Crystal record: Au2BiAsO8 (C2)

This crystal was built from AuAsO4 (C2/c) by replacing 50% of the As by Sb in an ordered pattern, then replacing Sb by Bi.

Method
Structure relaxed by PBE in the program Quantum ESPRESSO. Also run on that structure: the hybrid HSEsol (VASP) and SCAN (VASP).

Computing times, on virtual CPUs of a shared server
Method | k-points | One run
PBE (Quantum ESPRESSO) | 5×5×3 | 2.2 min on 4 CPUs
SCAN (VASP) | 5×5×3 | not given
HSEsol (VASP) | 3×3×2 | not given
One run is the wall time to compute the 12-atom cell from scratch, at fixed geometry with those k-points, plus any analysis of its bands, orbitals and charges, which differs between methods.

Spin-orbit coupling is left out of the properties listed below, though the crystal holds Bi.

Structure
{"space_group": "C2 (No. 5)", "abc_angstrom": [8.462, 7.303, 6.773], "angles": [90, 94.67, 90], "sites": [["O", "4c", 0.0201, 0.1906, 0.7606], ["O", "4c", 0.024, 0.8228, 0.3051], ["O", "4c", 0.2356, 0.9257, 0.0426], ["O", "4c", 0.2058, 0.0596, 0.5199], ["Bi", "2a", 0, 0.9987, 0], ["As", "2b", 0, 0.998, 0.5], ["Au", "4c", 0.2449, 0.2529, 0.7294]]}

Properties
Property | Method and value
Band gap (eV) | PBE gives 1.10, HSEsol gives 2.51, SCAN gives 1.33
Formation energy (eV/atom) | PBE gives −0.499
Volume per atom (Å³) | PBE gives 17.38
Harmonic-mean electron mass (m_e) | PBE gives 1.507, SCAN gives 1.429
Harmonic-mean hole mass (m_e) | PBE gives 4.26, SCAN gives 4.06

In PBE the gap is indirect; the valence edge is mainly O p and Au d; the conduction edge is mainly O p. In VASP, PBE gives a formation energy of −0.554 eV/atom. Local-orbital PBE in the program CP2K disagrees on the harmonic-mean hole mass, giving 2.16 m_e. Local-orbital LDA in the program SIESTA has no result, as its relaxation didn't settle in 14 steps. The machine-learned potential MACE-MPA-0 has no result, as it relaxes the crystal to another structure.